Gd3WO6Br3 (P63/m)

The starting structure is that of La3WO6Cl3 (P63/m), with La replaced by Gd, and Cl replaced by Br.

Method
VASP relaxed the atoms and the lattice in PBE+U, with PBE PAW potentials (O, Br, Gd, W_sv), a 520 eV cutoff, Gaussian smearing of 0.05 eV, U = 6.2 eV on W d, U = 6 eV on Gd f and 3×3×4 k-points along the computed cell's own vectors. The spins are collinear and spin–orbit coupling is left out, so no moment has an orbital part. An atom's moment is the part within a sphere round it, so the atoms' moments needn't add up to the cell's. In a test, a search of spin orders like the one below ended with antiparallel spins for three in four known antiferromagnets, and with parallel ones for seven in eight ferromagnets.

Computing times, on virtual CPUs of a shared server
Method | k-points | Work | Runs | Total CPU time
PBE+U (VASP) | 3×3×4 | 1 cell of 26 atoms, relaxed | 5 | 18 h
A total includes any relaxation, mostly from another method's geometry, and further runs for band edges, spin states, other properties or references, whose cells and meshes can differ.

The PBE+U formation energy is against the pure elements, each relaxed by the same method but with no U on W. It includes the fitted corrections of Wang et al. (2021) that the Materials Project uses: −0.687 eV for each O, −0.534 eV for each Br and −4.438 eV for each W. In a test on known compounds, such values lay typically 0.05 eV per atom from measured enthalpies, and over 0.18 in one case of ten. It doesn't show whether the crystal is stable against other compounds.

Structure
The crystal is hexagonal, P63/m (No. 176), with a = 9.545 Å, c = 5.482 Å. These and the sites are of the conventional cell, and the computed one has 26 atoms.

Element | Site | Position | Spin moment in PBE+U (μB)
O | 12i | 0.1581, 0.5324, 0.0217 | −0.02
Br | 6h | 0.2000, 0.2438, 1/4 | −0.02
Gd | 6h | 0.4122, 0.0731, 1/4 | 6.84
W | 2c | 1/3, 2/3, 1/4 | 0.00

Results
Property | Method and value
Net spin moment of the 26-atom cell | PBE+U gives 42.00 μB
Formation energy | PBE+U gives −2.909 eV/atom
Volume | PBE+U gives 16.64 Å³ per atom

In PBE+U the state given has parallel spins, and a gap at the computed k-points. Its spins started with sizes of 7 μB on Gd and 0.6 μB on W. The crystal was first relaxed from a start with parallel spins, and two other patterns of signs were then tried at that geometry. The first state is the one given. The nearest other had antiparallel spins that cancel, and lay within 1 meV per atom of Gd of it, above or below. So small a difference leaves the true order open. The relaxation kept the symmetry of the atoms and their starting spins. Any distortions of under 0.02 Å were then averaged out.